Mn3Co3Ni2 (Immm)

This crystal was derived from Fe3Co3Ni2 (Immm) by replacing Fe by Mn.

The geometry is from PBEsol (420 eV cutoff) under symmetry constraints. Values from r2SCAN follow a separate relaxation.

Computing times, on virtual CPUs of a shared AMD EPYC server
Method | k-points | One run
PBEsol | 12×12×12 | 2.2 min on 2 CPUs
r2SCAN | 12×12×12 | 2 min on 2 CPUs
HSE06 | 10×10×10 | 2 min on 16 CPUs
PBEsol+DMFT (w2dynamics) | 12×12×12 | not given
One run is the wall time to compute the 8-atom cell from scratch, at fixed geometry with those k-points, plus any analysis of its bands, orbitals and charges, which differs between methods. DMFT's k-points and times are for primitive cells, which can have fewer atoms, and one run covers its bands and all the iterations of its loop.

The formation energy's elemental references include antiferromagnetic fcc Mn. The density of states is a broadened average over interpolated bands, and can be 20% or more from the value at the Fermi level itself. Bulk Mn3Co3Ni2 was computed with parallel spins. At its relaxed geometry under PBEsol, the lower of two antiparallel starts ends within 15 meV per magnetic atom, so the true order is left open.

Orthorhombic, Immm (No. 71), with a = 2.922 Å, b = 3.868 Å, c = 15.404 Å
Mn 2a (0, 0, 0), 4j (0, 1/2, 0.1276)
Co 2c (0, 0, 1/2), 4j (1/2, 0, 0.1252)
Ni 4i (0, 0, 0.2507)

At 0 K, PBEsol finds no imaginary vibration at the zone centre. In PBEsol it is unstable against its elements.

Property | Method and value
Formation energy (eV/atom) | PBEsol gives 0.054
Spin moment per atom (μB) | PBEsol gives 1.55, r2SCAN gives 2.07
Volume per atom (Å³) | PBEsol gives 10.88
Bulk modulus (GPa) | PBEsol gives 201
Density of states at E_F (states/eV per atom) | PBEsol gives 1.10, r2SCAN gives 0.80
Shear modulus (GPa) | PBEsol gives 78
Debye temperature from elasticity (K) | PBEsol gives 450
Highest phonon at Γ (cm⁻¹) | PBEsol gives 319

It has no band gap in PBEsol, and the states at the Fermi level are mainly Mn d, Co d and Ni d. The machine-learned potential SevenNet-0 has no result, as it relaxes the parent to another structure. The force field MEAM has no result, as it relaxes the crystal to another structure. Dynamical mean-field theory (PBEsol+DMFT in w2dynamics; U = 7.3 eV and J = 0.88 eV on Co d; U = 6 eV and J = 0.76 eV on Mn d; U = 8.5 eV and J = 0.93 eV on Ni d) describes the paramagnet at 600 K. Such results depend on U and J. The paramagnet is a bad metal, in which d electrons of Mn scatter too strongly to form quasiparticles, so it has no mass enhancement. It has unscreened d moments of up to 3.1 μB.